Relaxed structures: TiTaVC2

In TiTaVC2, every Ti atom was replaced by Nb or Hf. Each began in the structure of TiTaVC2, and the atoms and the lattice relaxed within its symmetry.

HfTaVC2 (R3m), held on the lattice of TiTaVC2, relaxed in PBEsol:
{"group": "R3m", "cell": {"a": 3.032, "c": 21.378}, "sites": [["C", "3a", 0, 0, 0.3872], ["C", "3a", 0, 0, 0.6147], ["Hf", "3a", 0, 0, 0.2223], ["Ta", "3a", 0, 0, 0.7749], ["V", "3a", 0, 0, 0.0009]]}

HfTaVC2 (R3m), held on the lattice of TiTaVC2, relaxed in r2SCAN:
{"group": "R3m", "cell": {"a": 3.051, "c": 21.541}, "sites": [["C", "3a", 0, 0, 0.3875], ["C", "3a", 0, 0, 0.6146], ["Hf", "3a", 0, 0, 0.2223], ["Ta", "3a", 0, 0, 0.7748], ["V", "3a", 0, 0, 0.0009]]}
